Relaxed structures: Mg2Rh

In Mg2Rh, every Rh atom was replaced by Li, Cd or Pt. Each began in the structure of Mg2Rh, and the atoms and the lattice relaxed within its symmetry.

Mg2Rh (C2/c), relaxed in PBEsol (our DFT code):
{"group": "C2/c", "cell": {"a": 8.32, "b": 4.919, "c": 6.006, "beta": 127.56}, "sites": [["Mg", "8f", 0.1737, 0.1113, 0.2463], ["Rh", "4e", 0, 0.4022, 0.75]]}

Mg2Rh (C2/c), relaxed in r2SCAN+SOC (our DFT code):
{"group": "C2/c", "cell": {"a": 8.29, "b": 4.955, "c": 6.209, "beta": 129.62}, "sites": [["Mg", "8f", 0.175, 0.1202, 0.2486], ["Rh", "4e", 0, 0.3856, 0.75]]}

Mg2Rh (C2/c), relaxed in mBEEF (VASP):
{"group": "C2/c", "cell": {"a": 8.281, "b": 4.931, "c": 6.171, "beta": 129.34}, "sites": [["Mg", "8f", 0.1749, 0.119, 0.2483], ["Rh", "4e", 0, 0.3881, 0.75]]}

Mg2Rh (C2/c), relaxed in LDA (SIESTA):
{"group": "C2/c", "cell": {"a": 8.207, "b": 4.894, "c": 6.169, "beta": 129.99}, "sites": [["Mg", "8f", 0.1747, 0.1216, 0.2488], ["Rh", "4e", 0, 0.3832, 0.75]]}

Mg2Li (C2/c), relaxed in r2SCAN (our DFT code):
{"group": "C2/c", "cell": {"a": 9.201, "b": 5.527, "c": 5.926, "beta": 121.41}, "sites": [["Li", "4e", 0, 0.0916, 0.75], ["Mg", "8f", 0.169, 0.405, 0.2473]]}

Mg2Li (C2/c), relaxed in PBEsol (our DFT code):
{"group": "C2/c", "cell": {"a": 9.216, "b": 5.485, "c": 5.919, "beta": 121.6}, "sites": [["Li", "4e", 0, 0.0895, 0.75], ["Mg", "8f", 0.1689, 0.407, 0.2477]]}

Mg2Li (C2/c), relaxed in r2SCAN+SOC (our DFT code):
{"group": "C2/c", "cell": {"a": 9.222, "b": 5.523, "c": 5.922, "beta": 121.49}, "sites": [["Li", "4e", 0, 0.0911, 0.75], ["Mg", "8f", 0.1689, 0.4057, 0.2475]]}

Mg2Li (C2/c), relaxed in HISS (our DFT code):
{"group": "C2/c", "cell": {"a": 9.377, "b": 5.473, "c": 6.01, "beta": 121.88}, "sites": [["Li", "4e", 0, 0.4133, 0.75], ["Mg", "8f", 0.1683, 0.0877, 0.2497]]}

Mg2Li (C2/c), relaxed in HSE06 (our DFT code):
{"group": "C2/c", "cell": {"a": 9.353, "b": 5.455, "c": 5.997, "beta": 121.89}, "sites": [["Li", "4e", 0, 0.4136, 0.75], ["Mg", "8f", 0.1683, 0.0877, 0.2495]]}

Mg2Li (C2/c), relaxed in LDA (SIESTA):
{"group": "C2/c", "cell": {"a": 9.036, "b": 5.392, "c": 5.847, "beta": 121.53}, "sites": [["Li", "4e", 0, 0.0906, 0.75], ["Mg", "8f", 0.1688, 0.4058, 0.2471]]}

Mg2Cd (C2/c), relaxed in r2SCAN (our DFT code):
{"group": "C2/c", "cell": {"a": 9.243, "b": 5.355, "c": 6.111, "beta": 121.96}, "sites": [["Cd", "4e", 0, 0.4128, 0.75], ["Mg", "8f", 0.1689, 0.0881, 0.2513]]}

Mg2Cd (C2/c), relaxed in PBEsol (our DFT code):
{"group": "C2/c", "cell": {"a": 9.2, "b": 5.323, "c": 6.097, "beta": 122.02}, "sites": [["Cd", "4e", 0, 0.4127, 0.75], ["Mg", "8f", 0.169, 0.0884, 0.2512]]}

Mg2Cd (C2/c), relaxed in r2SCAN+SOC (our DFT code):
{"group": "C2/c", "cell": {"a": 9.25, "b": 5.342, "c": 6.118, "beta": 122.02}, "sites": [["Cd", "4e", 0, 0.413, 0.75], ["Mg", "8f", 0.1688, 0.0878, 0.2515]]}

Mg2Cd (C2/c), relaxed in mBEEF (VASP):
{"group": "C2/c", "cell": {"a": 9.213, "b": 5.324, "c": 6.131, "beta": 122.15}, "sites": [["Cd", "4e", 0, 0.4107, 0.75], ["Mg", "8f", 0.1692, 0.0895, 0.251]]}

Mg2Cd (C2/c), relaxed in HISS (our DFT code):
{"group": "C2/c", "cell": {"a": 9.338, "b": 5.362, "c": 6.171, "beta": 122.25}, "sites": [["Cd", "4e", 0, 0.4132, 0.75], ["Mg", "8f", 0.168, 0.087, 0.2523]]}

Mg2Cd (C2/c), relaxed in HSE06 (our DFT code):
{"group": "C2/c", "cell": {"a": 9.337, "b": 5.357, "c": 6.187, "beta": 122.27}, "sites": [["Cd", "4e", 0, 0.4126, 0.75], ["Mg", "8f", 0.168, 0.0869, 0.2526]]}

Mg2Cd (C2/c), relaxed in LDA (SIESTA):
{"group": "C2/c", "cell": {"a": 9.059, "b": 5.236, "c": 6.0, "beta": 121.93}, "sites": [["Cd", "4e", 0, 0.4127, 0.75], ["Mg", "8f", 0.1688, 0.0886, 0.2508]]}

Mg2Pt (C2/c), relaxed in PBEsol (our DFT code):
{"group": "C2/c", "cell": {"a": 8.479, "b": 4.967, "c": 5.838, "beta": 125.82}, "sites": [["Mg", "8f", 0.1718, 0.105, 0.2423], ["Pt", "4e", 0, 0.4088, 0.75]]}

Mg2Pt (C2/c), relaxed in r2SCAN+SOC (our DFT code):
{"group": "C2/c", "cell": {"a": 8.482, "b": 4.982, "c": 5.87, "beta": 126.18}, "sites": [["Mg", "8f", 0.1722, 0.1066, 0.2424], ["Pt", "4e", 0, 0.4076, 0.75]]}

Mg2Pt (C2/c), relaxed in mBEEF (VASP):
{"group": "C2/c", "cell": {"a": 8.453, "b": 4.964, "c": 5.786, "beta": 125.54}, "sites": [["Mg", "8f", 0.1723, 0.1072, 0.24], ["Pt", "4e", 0, 0.4142, 0.75]]}

Mg2Pt (C2/c), relaxed in HISS (our DFT code):
{"group": "C2/c", "cell": {"a": 8.481, "b": 5.008, "c": 5.999, "beta": 127.94}, "sites": [["Mg", "8f", 0.1736, 0.1119, 0.2443], ["Pt", "4e", 0, 0.4004, 0.75]]}

Mg2Pt (C2/c), relaxed in HSE06 (our DFT code):
{"group": "C2/c", "cell": {"a": 8.494, "b": 5.004, "c": 6.009, "beta": 127.83}, "sites": [["Mg", "8f", 0.1733, 0.1111, 0.2445], ["Pt", "4e", 0, 0.3996, 0.75]]}

Mg2Pt (C2/c), relaxed in LDA (SIESTA):
{"group": "C2/c", "cell": {"a": 8.401, "b": 4.922, "c": 5.838, "beta": 126.33}, "sites": [["Mg", "8f", 0.1716, 0.1056, 0.2437], ["Pt", "4e", 0, 0.404, 0.75]]}

Mg2Cd (C2/c), held on the lattice of Mg2Rh, relaxed in r2SCAN (our DFT code):
{"group": "C2/c", "cell": {"a": 8.294, "b": 4.951, "c": 6.214, "beta": 129.65}, "sites": [["Cd", "4e", 0, 0.3823, 0.75], ["Mg", "8f", 0.1674, 0.1182, 0.2502]]}

Mg2Cd (C2/c), held on the lattice of Mg2Rh, relaxed in PBEsol (our DFT code):
{"group": "C2/c", "cell": {"a": 8.321, "b": 4.919, "c": 6.006, "beta": 127.55}, "sites": [["Cd", "4e", 0, 0.3941, 0.75], ["Mg", "8f", 0.1677, 0.1064, 0.2505]]}

Mg2Cd (C2/c), held on the lattice of Mg2Rh, relaxed in r2SCAN+SOC (our DFT code):
{"group": "C2/c", "cell": {"a": 8.29, "b": 4.955, "c": 6.215, "beta": 129.69}, "sites": [["Cd", "4e", 0, 0.382, 0.75], ["Mg", "8f", 0.1674, 0.1185, 0.2502]]}

Mg2Cd (C2/c), held on the lattice of Mg2Rh, relaxed in mBEEF (VASP):
{"group": "C2/c", "cell": {"a": 8.281, "b": 4.931, "c": 6.173, "beta": 129.35}, "sites": [["Cd", "4e", 0, 0.3839, 0.75], ["Mg", "8f", 0.168, 0.1165, 0.2502]]}

Mg2Cd (C2/c), held on the lattice of Mg2Rh, relaxed in LDA (SIESTA):
{"group": "C2/c", "cell": {"a": 8.216, "b": 4.891, "c": 6.15, "beta": 129.76}, "sites": [["Cd", "4e", 0, 0.3814, 0.25], ["Mg", "8f", 0.1675, 0.119, 0.75]]}
